Relaxed structures: Gd3SbO3

In Gd3SbO3, every Gd atom was replaced by Sc, Er or Lu. Each began in the structure of Gd3SbO3, and the atoms and the lattice relaxed within its symmetry.

Lu3SbO3 (C2/m), held on the lattice of Gd3SbO3, relaxed in PBEsol:
{"group": "C2/m", "cell": {"a": 13.187, "b": 3.865, "c": 11.768, "beta": 118.66}, "sites": [["Lu", "4i", 0.124, 0, 0.4373], ["Lu", "4i", 0.1291, 0, 0.9019], ["Lu", "4i", 0.1588, 0.5, 0.2076], ["O", "4i", 0.0637, 0, 0.1939], ["O", "4i", 0.1655, 0.5, 0.0156], ["O", "4i", 0.1909, 0.5, 0.408], ["Sb", "4i", 0.1189, 0.5, 0.6826]]}
